Relaxed structures: Zn2SSe

The amount of P in Zn2SSe was varied, by putting it in place of one S atom in cells of 28 and 16 atoms. In each cell the atoms and the lattice relaxed.

P substituting for S in Zn2SSe (R3m), 14.3% P, relaxed in PBEsol (VASP):
{"group": "R3", "cell": {"a": 10.256, "c": 19.17}, "sites": [["P", "3a", 0, 0, 0.554], ["S", "9b", 0.0462, 0.8093, 0.2211], ["S", "9b", 0.1441, 0.4298, 0.5538], ["Se", "3a", 0, 0, 0.0527], ["Se", "9b", 0.0486, 0.8081, 0.7195], ["Se", "9b", 0.1424, 0.4288, 0.0516], ["Zn", "3a", 0, 0, 0.4356], ["Zn", "3a", 0, 0, 0.9247], ["Zn", "9b", 0.0466, 0.8137, 0.5904], ["Zn", "9b", 0.0499, 0.8106, 0.1008], ["Zn", "9b", 0.141, 0.4278, 0.924], ["Zn", "9b", 0.1439, 0.4291, 0.4331]]}

P substituting for S in Zn2SSe (R3m), 25% P, relaxed in PBEsol (VASP):
{"group": "R3m", "cell": {"a": 7.782, "c": 19.023}, "sites": [["P", "3a", 0, 0, 0.6267], ["S", "9b", 0.1671, 0.3341, 0.9594], ["Se", "3a", 0, 0, 0.1246], ["Se", "9b", 0.0011, 0.5006, 0.124], ["Zn", "3a", 0, 0, 0.5061], ["Zn", "3a", 0, 0, 0.9958], ["Zn", "9b", 0.0009, 0.5005, 0.5046], ["Zn", "9b", 0.1693, 0.3387, 0.3276]]}
